Computed properties of Sr2ZrPdO6 (Fm-3m)

This crystal was modelled from Ba2ZrPdO6 (Fm-3m) by replacing Ba by Sr.

How was it computed?
r2SCAN: meta-GGA DFT (our DFT code), gave the structure
HSE06: hybrid DFT (our DFT code), relaxed for itself
PBEsol: plane-wave DFT (our DFT code), relaxed for itself

Computing times, on virtual CPUs of a shared AMD EPYC server
Method | k-points | One run
r2SCAN (our DFT code) | 6×6×6 | 21 s on 1 CPU
PBEsol (our DFT code) | 6×6×6 | 14 s on 1 CPU
r2SCAN+D3(BJ) (our DFT code) | 6×6×6 | 31 s on 1 CPU
mBEEF (VASP) | 6×6×6 | not given
LC-ωPBE (our DFT code) | 3×3×3 | 27 s on 1 CPU
HSE06 (our DFT code) | 3×3×3 | 20 s on 1 CPU
PBEsol+DMFT (w2dynamics) | 12×12×12 | not given
One run is the wall time to compute the 10-atom cell from scratch, at fixed geometry with those k-points, plus any analysis of its bands, orbitals and charges, which differs between methods. Semilocal runs correct the energies, forces and stresses of LC-ωPBE (our DFT code) and HSE06 (our DFT code) for a coarse k-mesh, and a single run's time leaves them out. DMFT's k-points and times are for primitive cells, which can have fewer atoms, and one run covers its bands and all the iterations of its loop.

A machine-learned potential finds that this structure, once disturbed, distorts and gains at least 20 meV per atom. The HSE06 k-mesh is coarse, which can put its gap about 0.05 eV off.

Where are the atoms?
The crystal is cubic (Fm-3m). Its primitive cell in extended XYZ format, in Å:
10
Lattice="0 4.0221 4.0221 4.0221 0 4.0221 4.0221 4.0221 0" pbc="T T T"
O 1.972 4.022 4.022
O 6.073 4.022 4.022
O 4.022 1.972 4.022
O 4.022 6.073 4.022
O 4.022 4.022 1.972
O 4.022 4.022 6.073
Zr 4.022 4.022 4.022
Pd 0 0 0
Sr 2.011 2.011 2.011
Sr 6.033 6.033 6.033

Zr has 6 O at 2.05 Å; Pd has 6 O at 1.97 Å.

What does the calculation predict?
Property | r2SCAN | HSE06 | PBEsol
Band gap (eV) | 1.73 | 3.20 | 1.40
Formation energy (eV/atom) | −2.616 | −2.427 | −2.458
Volume per atom (Å³) | 13.01 | 12.86 | 12.82
Mean static permittivity | 29.4 | n/a | 33.0
Bulk modulus (GPa) | n/a | 178 | 173
Mean electronic permittivity | 5.79 | n/a | 6.27

In r2SCAN the gap is direct; the valence edge is mainly O p and Pd d; the conduction edge is mainly Pd d and O p. LC-ωPBE typically makes a semiconductor's gap 4.5 eV too wide. The hybrid LC-ωPBE in our DFT code disagrees on the band gap, giving 8.80 eV. Dynamical mean-field theory (PBEsol+DMFT in w2dynamics; U = 5.2 eV and J = 0.7 eV on Pd d; a static U of 8 eV on O p) describes the paramagnet at 600 K. Such results depend on U and J. The paramagnet is an insulator, but the Monte Carlo doesn't settle the size of its gap. It has no large unscreened d moment.

What is known of its stability?
At 0 K, r2SCAN finds it unstable, with imaginary vibration at the zone centre (down to 136i cm⁻¹).